Relaxed structures: Hg2Zn3SeTe4

Biaxial strain was applied to Hg2Zn3SeTe4 in the (001) plane. Positive strain is tensile. Indices refer to the conventional cell of the ordered crystal (Imm2). The atoms and the rest of the lattice relaxed, so that the only stress is the imposed one.

Hg2Zn3SeTe4 (Imm2), -3% biaxial strain in the (001) plane, relaxed in LDA (Quantum ESPRESSO):
{"group": "Imm2", "cell": {"a": 4.176, "b": 4.193, "c": 31.7}, "sites": [["Hg", "2b", 0, 0.5, 0.5108], ["Hg", "2b", 0, 0.5, 0.8978], ["Se", "2a", 0, 0, 0.5609], ["Te", "2a", 0, 0, 0.149], ["Te", "2a", 0, 0, 0.3408], ["Te", "2a", 0, 0, 0.745], ["Te", "2a", 0, 0, 0.954], ["Zn", "2b", 0, 0.5, 0.1012], ["Zn", "2b", 0, 0.5, 0.2933], ["Zn", "2b", 0, 0.5, 0.6971]]}

Hg2Zn3SeTe4 (Imm2), -1.5% biaxial strain in the (001) plane, relaxed in LDA (Quantum ESPRESSO):
{"group": "Imm2", "cell": {"a": 4.24, "b": 4.258, "c": 31.112}, "sites": [["Hg", "2a", 0, 0, 0.511], ["Hg", "2a", 0, 0, 0.8979], ["Se", "2b", 0, 0.5, 0.5609], ["Te", "2b", 0, 0.5, 0.1489], ["Te", "2b", 0, 0.5, 0.3408], ["Te", "2b", 0, 0.5, 0.745], ["Te", "2b", 0, 0.5, 0.9542], ["Zn", "2a", 0, 0, 0.1011], ["Zn", "2a", 0, 0, 0.2933], ["Zn", "2a", 0, 0, 0.697]]}

Hg2Zn3SeTe4 (Imm2), +1.5% biaxial strain in the (001) plane, relaxed in LDA (Quantum ESPRESSO):
{"group": "Imm2", "cell": {"a": 4.369, "b": 4.387, "c": 29.91}, "sites": [["Hg", "2b", 0, 0.5, 0.5114], ["Hg", "2b", 0, 0.5, 0.8981], ["Se", "2a", 0, 0, 0.5611], ["Te", "2a", 0, 0, 0.1485], ["Te", "2a", 0, 0, 0.3408], ["Te", "2a", 0, 0, 0.7448], ["Te", "2a", 0, 0, 0.9545], ["Zn", "2b", 0, 0.5, 0.1009], ["Zn", "2b", 0, 0.5, 0.2933], ["Zn", "2b", 0, 0.5, 0.6967]]}

Hg2Zn3SeTe4 (Imm2), +3% biaxial strain in the (001) plane, relaxed in LDA (Quantum ESPRESSO):
{"group": "Imm2", "cell": {"a": 4.434, "b": 4.452, "c": 29.294}, "sites": [["Hg", "2a", 0, 0, 0.5117], ["Hg", "2a", 0, 0, 0.8982], ["Se", "2b", 0, 0.5, 0.5613], ["Te", "2b", 0, 0.5, 0.1483], ["Te", "2b", 0, 0.5, 0.3408], ["Te", "2b", 0, 0.5, 0.7447], ["Te", "2b", 0, 0.5, 0.9547], ["Zn", "2a", 0, 0, 0.1008], ["Zn", "2a", 0, 0, 0.2932], ["Zn", "2a", 0, 0, 0.6965]]}

Hg2Zn3SeTe4 (Imm2), +3% biaxial strain in the (001) plane, other dimensions held, relaxed in LDA (Quantum ESPRESSO):
{"group": "Imm2", "cell": {"a": 4.434, "b": 4.452, "c": 30.515}, "sites": [["Hg", "2b", 0, 0.5, 0.511], ["Hg", "2b", 0, 0.5, 0.8982], ["Se", "2a", 0, 0, 0.5607], ["Te", "2a", 0, 0, 0.1485], ["Te", "2a", 0, 0, 0.3411], ["Te", "2a", 0, 0, 0.745], ["Te", "2a", 0, 0, 0.9543], ["Zn", "2b", 0, 0.5, 0.1009], ["Zn", "2b", 0, 0.5, 0.2935], ["Zn", "2b", 0, 0.5, 0.6968]]}
